Relaxed structures: Co5Ga6

In Co5Ga6, a fraction x of the Ga atoms was replaced by Al. Every composition used one cell of 11 atoms with 6 of these sites, and the atoms and the lattice relaxed.

Co5Ga6 (Immm), relaxed in PBEsol (VASP):
{"group": "Immm", "cell": {"a": 4.01, "b": 5.564, "c": 12.011}, "sites": [["Co", "2a", 0, 0, 0], ["Co", "4i", 0, 0, 0.3253], ["Co", "4j", 0, 0.5, 0.3381], ["Ga", "4h", 0, 0.2327, 0.5], ["Ga", "8l", 0, 0.2595, 0.1611]]}

Co5Al2Ga4 (Imm2), relaxed in PBEsol (VASP):
{"group": "Imm2", "cell": {"a": 4.007, "b": 11.99, "c": 5.557}, "sites": [["Al", "4d", 0, 0.1611, 0.7416], ["Co", "2a", 0, 0, 0.003], ["Co", "4d", 0, 0.3264, 0.9977], ["Co", "4d", 0, 0.3387, 0.5001], ["Ga", "2b", 0, 0.5, 0.2342], ["Ga", "2b", 0, 0.5, 0.7689], ["Ga", "4d", 0, 0.1646, 0.2575]]}

Co5Al3Ga3 (Imm2), relaxed in PBEsol (VASP):
{"group": "Imm2", "cell": {"a": 4.003, "b": 11.976, "c": 5.558}, "sites": [["Al", "2b", 0, 0.5, 0.7662], ["Al", "4d", 0, 0.1613, 0.7412], ["Co", "2a", 0, 0, 0.0014], ["Co", "4d", 0, 0.3258, 0.9993], ["Co", "4d", 0, 0.3378, 0.4998], ["Ga", "2b", 0, 0.5, 0.2346], ["Ga", "4d", 0, 0.1621, 0.2586]]}

Co5Al5Ga (Imm2), relaxed in PBEsol (VASP):
{"group": "Imm2", "cell": {"a": 4.0, "b": 11.973, "c": 5.558}, "sites": [["Al", "2b", 0, 0.5, 0.7651], ["Al", "4d", 0, 0.1632, 0.2565], ["Al", "4d", 0, 0.1642, 0.7436], ["Co", "2a", 0, 0, 0], ["Co", "4d", 0, 0.327, 0.0008], ["Co", "4d", 0, 0.3383, 0.5], ["Ga", "2b", 0, 0.5, 0.2333]]}
